Relaxed structures: GaSiO3

Shear strain was applied to GaSiO3 between [1-100] and [0001]. The strain is the decrease of the right angle between them, in hundredths of a radian. Indices refer to the conventional cell of the ordered crystal (P-31m). Only the atoms relaxed in the strained cells.

GaSiO3 (P-31m), relaxed in PBEsol (VASP):
{"group": "P-31m", "cell": {"a": 4.676, "c": 6.07}, "sites": [["Ga", "2e", 0, 0, 0.3036], ["O", "6k", 0, 0.3655, 0.1613], ["Si", "2c", "1/3", "2/3", 0]]}

GaSiO3 (P-31m), relaxed in BLYP (SIESTA):
{"group": "P-31m", "cell": {"a": 4.784, "c": 6.178}, "sites": [["Ga", "2e", 0, 0, 0.3035], ["O", "6k", 0, 0.368, 0.1614], ["Si", "2c", "1/3", "2/3", 0]]}

GaSiO3 (P-31m), +0.75% shear strain between [1-100] and [0001], relaxed in HSE06 (VASP):
{"group": "P-1", "cell": {"a": 4.653, "b": 4.653, "c": 6.105, "alpha": 90.37, "beta": 90.0, "gamma": 120.0}, "sites": [["Ga", "2i", 0.0013, 0.0026, 0.303], ["O", "2i", 0.0009, 0.6368, 0.1589], ["O", "2i", 0.3639, 0.9983, 0.841], ["O", "2i", 0.3655, 0.3664, 0.1591], ["Si", "2i", 0.3333, "2/3", 0]]}

GaSiO3 (P-31m), +0.75% shear strain between [1-100] and [0001], relaxed in PBEsol (VASP):
{"group": "P-1", "cell": {"a": 4.676, "b": 4.676, "c": 6.07, "alpha": 90.37, "beta": 90.0, "gamma": 120.0}, "sites": [["Ga", "2i", 0.0013, 0.0026, 0.3037], ["O", "2i", 0.0009, 0.6361, 0.1612], ["O", "2i", 0.3646, 0.9982, 0.8387], ["O", "2i", 0.3662, 0.3671, 0.1615], ["Si", "2i", 0.3333, 0.6667, 0]]}

GaSiO3 (P-31m), +0.75% shear strain between [1-100] and [0001], relaxed in r2SCAN (VASP):
{"group": "P-1", "cell": {"a": 4.663, "b": 4.663, "c": 6.089, "alpha": 90.37, "beta": 90.0, "gamma": 120.0}, "sites": [["Ga", "2i", 0.0016, 0.0033, 0.3041], ["O", "2i", 0.0009, 0.6367, 0.1597], ["O", "2i", 0.3642, 0.9982, 0.8402], ["O", "2i", 0.3659, 0.3669, 0.16], ["Si", "2i", 0.3333, 0.6667, 0]]}

GaSiO3 (P-31m), +0.75% shear strain between [1-100] and [0001], relaxed in BLYP (SIESTA):
{"group": "P-1", "cell": {"a": 4.785, "b": 4.785, "c": 6.178, "alpha": 90.37, "beta": 90.0, "gamma": 120.0}, "sites": [["Ga", "2i", 0.0013, 0.0025, 0.3035], ["O", "2i", 0.0009, 0.6335, 0.1613], ["O", "2i", 0.3672, 0.9983, 0.8386], ["O", "2i", 0.3688, 0.3696, 0.1615], ["Si", "2i", 0.3333, "2/3", 0]]}

GaSiO3 (P-31m), +1.5% shear strain between [1-100] and [0001], relaxed in HSE06 (VASP):
{"group": "P-1", "cell": {"a": 4.653, "b": 4.653, "c": 6.105, "alpha": 90.74, "beta": 90.0, "gamma": 120.0}, "sites": [["Ga", "2i", 0.0026, 0.0052, 0.303], ["O", "2i", 0.0017, 0.6384, 0.1588], ["O", "2i", 0.3631, 0.9965, 0.841], ["O", "2i", 0.3663, 0.368, 0.1593], ["Si", "2i", 0.3333, 0.6667, 0]]}

GaSiO3 (P-31m), +1.5% shear strain between [1-100] and [0001], relaxed in PBEsol (VASP):
{"group": "P-1", "cell": {"a": 4.676, "b": 4.677, "c": 6.07, "alpha": 90.74, "beta": 90.0, "gamma": 120.0}, "sites": [["Ga", "2i", 0.0027, 0.0053, 0.3037], ["O", "2i", 0.0018, 0.6377, 0.1611], ["O", "2i", 0.3637, 0.9965, 0.8386], ["O", "2i", 0.367, 0.3687, 0.1616], ["Si", "2i", 0.3333, 0.6667, 0]]}

GaSiO3 (P-31m), +1.5% shear strain between [1-100] and [0001], relaxed in r2SCAN (VASP):
{"group": "P-1", "cell": {"a": 4.663, "b": 4.663, "c": 6.089, "alpha": 90.74, "beta": 90.0, "gamma": 120.0}, "sites": [["Ga", "2i", 0.0029, 0.0059, 0.3041], ["O", "2i", 0.0018, 0.6383, 0.1596], ["O", "2i", 0.3633, 0.9965, 0.8402], ["O", "2i", 0.3667, 0.3685, 0.1601], ["Si", "2i", 0.3332, 0.6667, 0]]}

GaSiO3 (P-31m), +1.5% shear strain between [1-100] and [0001], relaxed in BLYP (SIESTA):
{"group": "P-1", "cell": {"a": 4.785, "b": 4.785, "c": 6.178, "alpha": 90.74, "beta": 90.0, "gamma": 120.0}, "sites": [["Ga", "2i", 0.0026, 0.0052, 0.3035], ["O", "2i", 0.0017, 0.6352, 0.1612], ["O", "2i", 0.3663, 0.9965, 0.8386], ["O", "2i", 0.3695, 0.3713, 0.1616], ["Si", "2i", 0.3333, 0.6667, 0]]}

GaSiO3 (P-31m), +2.25% shear strain between [1-100] and [0001], relaxed in HSE06 (VASP):
{"group": "P-1", "cell": {"a": 4.653, "b": 4.653, "c": 6.106, "alpha": 91.12, "beta": 90.0, "gamma": 120.0}, "sites": [["Ga", "2i", 0.0039, 0.0078, 0.3031], ["O", "2i", 0.0026, 0.64, 0.1587], ["O", "2i", 0.3622, 0.9948, 0.8409], ["O", "2i", 0.367, 0.3696, 0.1594], ["Si", "2i", 0.3333, 0.6667, 0]]}

GaSiO3 (P-31m), +2.25% shear strain between [1-100] and [0001], relaxed in PBEsol (VASP):
{"group": "P-1", "cell": {"a": 4.676, "b": 4.677, "c": 6.07, "alpha": 91.12, "beta": 90.0, "gamma": 120.0}, "sites": [["Ga", "2i", 0.004, 0.0079, 0.3038], ["O", "2i", 0.0026, 0.6393, 0.1611], ["O", "2i", 0.3629, 0.9948, 0.8386], ["O", "2i", 0.3677, 0.3703, 0.1617], ["Si", "2i", 0.3333, 0.6667, 0]]}

GaSiO3 (P-31m), +2.25% shear strain between [1-100] and [0001], relaxed in r2SCAN (VASP):
{"group": "P-1", "cell": {"a": 4.663, "b": 4.663, "c": 6.09, "alpha": 91.12, "beta": 90.0, "gamma": 120.0}, "sites": [["Ga", "2i", 0.0041, 0.0082, 0.3042], ["O", "2i", 0.0026, 0.6398, 0.1595], ["O", "2i", 0.3625, 0.9948, 0.8401], ["O", "2i", 0.3674, 0.37, 0.1602], ["Si", "2i", 0.3333, 0.6667, 0]]}

GaSiO3 (P-31m), +2.25% shear strain between [1-100] and [0001], relaxed in BLYP (SIESTA):
{"group": "P-1", "cell": {"a": 4.785, "b": 4.785, "c": 6.178, "alpha": 91.12, "beta": 90.0, "gamma": 120.0}, "sites": [["Ga", "2i", 0.0039, 0.0077, 0.3036], ["O", "2i", 0.0026, 0.6368, 0.1611], ["O", "2i", 0.3654, 0.9948, 0.8386], ["O", "2i", 0.3703, 0.3728, 0.1617], ["Si", "2i", 0.3332, 0.6667, 0]]}
